Relaxed structures: PtNi3

The amount of Pd in PtNi3 was varied, by putting it in place of one Ni atom (site 1 of 3) in cells of 32 and 8 atoms. In each cell the atoms and the lattice relaxed.

Pd substituting for Ni (site 1 of 3) in PtNi3 (R-3m), 4.17% Pd, spin-polarized, relaxed in PBEsol:
{"group": "R3m", "cell": {"a": 5.211, "c": 49.045}, "sites": [["Ni", "3a", 0, 0, 0.3141], ["Ni", "3a", 0, 0, 0.4402], ["Ni", "3a", 0, 0, 0.5592], ["Ni", "3a", 0, 0, 0.6861], ["Ni", "3a", 0, 0, 0.8133], ["Ni", "9b", 0.0001, 0.5, 0.6861], ["Ni", "9b", 0.0006, 0.5003, 0.3142], ["Ni", "9b", 0.0009, 0.5005, 0.4407], ["Ni", "9b", 0.0088, 0.5044, 0.56], ["Ni", "9b", 0.1667, 0.3334, 0.5198], ["Ni", "9b", 0.1713, 0.3426, 0.1458], ["Pd", "3a", 0, 0, 0.1863], ["Pt", "3a", 0, 0, 0.0634], ["Pt", "3a", 0, 0, 0.9373], ["Pt", "9b", 0.1667, 0.3334, 0.2702], ["Pt", "9b", 0.1667, 0.3335, 0.3966]]}

Pd substituting for Ni (site 1 of 3) in PtNi3 (R-3m), 16.7% Pd, spin-polarized, relaxed in PBEsol:
8
Lattice="-2.6351 0 0 1.3175 -2.282 0 1.3175 0.7607 16.4847" pbc="T T T"
Ni 0 -1.521 0.963
Pt 0 0 3.098
Ni -1.318 -0.761 5.232
Ni 0 -1.521 7.107
Pd 0 0 9.218
Ni 1.318 -0.761 11.318
Pt 0 -1.521 13.437
Ni 0 0 15.567

Pd substituting for Ni (site 1 of 3) in PtNi3 (R-3m), 16.7% Pd, spin-polarized, relaxed in r2SCAN:
8
Lattice="-2.6557 0 0 1.3279 -2.2999 0 1.3279 0.7666 16.6225" pbc="T T T"
Ni 0 -1.533 0.972
Pt 0 0 3.13
Ni -1.328 -0.767 5.275
Ni 0 -1.533 7.159
Pd 0 0 9.299
Ni 1.328 -0.767 11.407
Pt 0 -1.533 13.544
Ni 0 0 15.704
